Relaxed structures: MgCdSSe

In MgCdSSe, every Mg atom was replaced by Be or Zn. Each began in the structure of MgCdSSe, and the atoms and the lattice relaxed within its symmetry.

MgCdSSe (Pmc21), relaxed in r2SCAN+D3(BJ) (our DFT code):
{"group": "Pmc2_1", "cell": {"a": 4.177, "b": 7.187, "c": 6.741}, "sites": [["Cd", "2a", 0, 0.3234, 0.991], ["Mg", "2b", 0.5, 0.1568, 0.5077], ["S", "2b", 0.5, 0.1562, 0.8694], ["Se", "2a", 0, 0.3242, 0.3836]]}

MgCdSSe (Pmc21), relaxed in SCAN+rVV10 (VASP):
{"group": "Pmc2_1", "cell": {"a": 4.183, "b": 7.176, "c": 6.75}, "sites": [["Cd", "2a", 0, 0.3241, 0.9892], ["Mg", "2b", 0.5, 0.1568, 0.5096], ["S", "2b", 0.5, 0.1563, 0.8699], ["Se", "2a", 0, 0.3227, 0.383]]}

BeCdSSe (Pmc21), relaxed in PBEsol (our DFT code):
{"group": "Pmc2_1", "cell": {"a": 3.811, "b": 6.797, "c": 6.274}, "sites": [["Be", "2b", 0.5, 0.1448, 0.5061], ["Cd", "2a", 0, 0.3173, 0.9939], ["S", "2b", 0.5, 0.122, 0.8421], ["Se", "2a", 0, 0.3048, 0.4097]]}

BeCdSSe (Pmc21), relaxed in r2SCAN+D3(BJ) (our DFT code):
{"group": "Pmc2_1", "cell": {"a": 3.814, "b": 6.835, "c": 6.285}, "sites": [["Be", "2b", 0.5, 0.1447, 0.5062], ["Cd", "2a", 0, 0.3175, 0.9936], ["S", "2b", 0.5, 0.1207, 0.8418], ["Se", "2a", 0, 0.3056, 0.4102]]}

BeCdSSe (Pmc21), relaxed in SCAN+rVV10 (VASP):
{"group": "Pmc2_1", "cell": {"a": 3.823, "b": 6.842, "c": 6.284}, "sites": [["Be", "2b", 0.5, 0.1429, 0.5079], ["Cd", "2a", 0, 0.3219, 0.991], ["S", "2b", 0.5, 0.1221, 0.8435], ["Se", "2a", 0, 0.3024, 0.4093]]}

ZnCdSSe (Pmc21), relaxed in r2SCAN (our DFT code):
{"group": "Pmc2_1", "cell": {"a": 4.072, "b": 7.093, "c": 6.634}, "sites": [["Cd", "2a", 0, 0.3207, 0.9928], ["S", "2b", 0.5, 0.1462, 0.8598], ["Se", "2a", 0, 0.3175, 0.3924], ["Zn", "2b", 0.5, 0.1524, 0.5067]]}

ZnCdSSe (Pmc21), relaxed in PBEsol (our DFT code):
{"group": "Pmc2_1", "cell": {"a": 4.043, "b": 7.033, "c": 6.589}, "sites": [["Cd", "2a", 0, 0.3207, 0.9929], ["S", "2b", 0.5, 0.1472, 0.8602], ["Se", "2a", 0, 0.3177, 0.3918], ["Zn", "2b", 0.5, 0.1523, 0.5069]]}
